Crystal record: Pr2Ni3Ge5 (Ibam)

The starting structure is Materials Project mp-1188239.

Method
VASP relaxed the atoms and the lattice in PBE, with PBE PAW potentials (Ni_pv, Ge_d, Pr_3), a 520 eV cutoff, Gaussian smearing of 0.1 eV and 5×5×5 k-points along the computed cell's own vectors. The spins are collinear and spin–orbit coupling is left out, so no moment has an orbital part. An atom's moment is the part within a sphere round it, so the atoms' moments needn't add up to the cell's.

Computing times, on virtual CPUs of a shared server
Method | k-points | Work | Runs | Total CPU time
PBE (VASP) | 5×5×5 | 1 cell of 20 atoms, relaxed | 4 | 7.9 h
A total includes any relaxation, mostly from another method's geometry, and further runs for band edges, spin states, other properties or references, whose cells and meshes can differ.

The 4f electrons of Pr are frozen in the core, as in Pr³⁺, so no computed moment includes theirs. By Hund's rules the free ion has 3.2 μB, from spin and orbit together, and a crystal's field can lower that. The PBE formation energy is against the pure elements, each relaxed by the same method, and has no fitted corrections. In a test on known compounds, such values lay typically 0.05 eV per atom from measured enthalpies, and over 0.18 in one case of ten. It doesn't show whether the crystal is stable against other compounds.

Structure
The crystal is orthorhombic, Ibam (No. 72), with a = 9.844 Å, b = 11.894 Å, c = 6.000 Å. These and the sites are of the conventional cell, and the computed one has 20 atoms.

Element | Site | Position | Spin moment in PBE, without the 4f electrons of Pr (μB)
Ni | 4a | 0, 0, 1/4 | 0.00
Ni | 8j | 0.1091, 0.3659, 0 | 0.00
Ge | 4b | 0, 1/2, 1/4 | 0.00
Ge | 8g | 0, 0.2363, 1/4 | 0.00
Ge | 8j | 0.3466, 0.3981, 0 | 0.00
Pr | 8j | 0.2618, 0.1326, 0 | 0.00

Results
Net spin moment of the 20-atom cell, without the 4f electrons of Pr: PBE gives 0.00 μB
Formation energy: PBE gives −0.656 eV/atom
Volume: PBE gives 17.56 Å³ per atom

In PBE the state given has no atom with a moment of 0.1 μB or more, and no gap or one of under 0.1 eV. Its spins started with sizes of 1.5 μB on Ni. The crystal was first relaxed from a start with parallel spins, and two other patterns of signs were then tried at that geometry. Both ended with much the same moments as the first. An order that wasn't tried may lie lower. The relaxation kept the symmetry of the atoms and their starting spins. Any distortions of under 0.02 Å were then averaged out.